Relaxed structures: InGa2AlO6

In InGa2AlO6, one Ga atom in 8 (site 2 of 2) was replaced by Si or Ge. All runs used one cell of 40 atoms, in which the atoms and the lattice relaxed.

Si substituting for Ga (site 2 of 2) in InGa2AlO6 (R3), 1 in 8, relaxed in PBEsol (VASP):
{"group": "R3", "cell": {"a": 10.124, "c": 13.747}, "sites": [["Al", "3a", 0, 0, 0.3466], ["Al", "9b", 0.0039, 0.4988, 0.3472], ["Ga", "3a", 0, 0, 0.1385], ["Ga", "9b", 0.1642, 0.8289, 0.9811], ["Ga", "9b", 0.1677, 0.8265, 0.4679], ["In", "3a", 0, 0, 0.8772], ["In", "9b", 0.1663, 0.3387, 0.1948], ["O", "9b", 0.001, 0.3419, 0.7463], ["O", "9b", 0.0029, 0.8268, 0.0765], ["O", "9b", 0.0072, 0.8556, 0.7457], ["O", "9b", 0.0197, 0.1607, 0.5998], ["O", "9b", 0.0341, 0.6888, 0.5838], ["O", "9b", 0.1435, 0.4588, 0.5849], ["O", "9b", 0.1497, 0.0134, 0.2525], ["O", "9b", 0.1679, 0.6721, 0.0785], ["Si", "3a", 0, 0, 0.6607]]}

Ge substituting for Ga (site 2 of 2) in InGa2AlO6 (R3), 1 in 8, relaxed in PBEsol (VASP):
{"group": "R3", "cell": {"a": 10.181, "c": 13.734}, "sites": [["Al", "3a", 0, 0, 0.3479], ["Al", "9b", 0.1655, 0.3342, 0.6817], ["Ga", "3a", 0, 0, 0.1394], ["Ga", "9b", 0.1659, 0.8308, 0.9811], ["Ga", "9b", 0.1672, 0.8314, 0.4705], ["Ge", "3a", 0, 0, 0.6547], ["In", "3a", 0, 0, 0.8711], ["In", "9b", 0.1665, 0.3335, 0.1943], ["O", "9b", 0.0026, 0.3423, 0.7463], ["O", "9b", 0.0042, 0.829, 0.0781], ["O", "9b", 0.0065, 0.8482, 0.7464], ["O", "9b", 0.0256, 0.1745, 0.5923], ["O", "9b", 0.0329, 0.6865, 0.586], ["O", "9b", 0.148, 0.464, 0.5862], ["O", "9b", 0.1494, 0.0139, 0.2534], ["O", "9b", 0.1694, 0.6741, 0.0793]]}
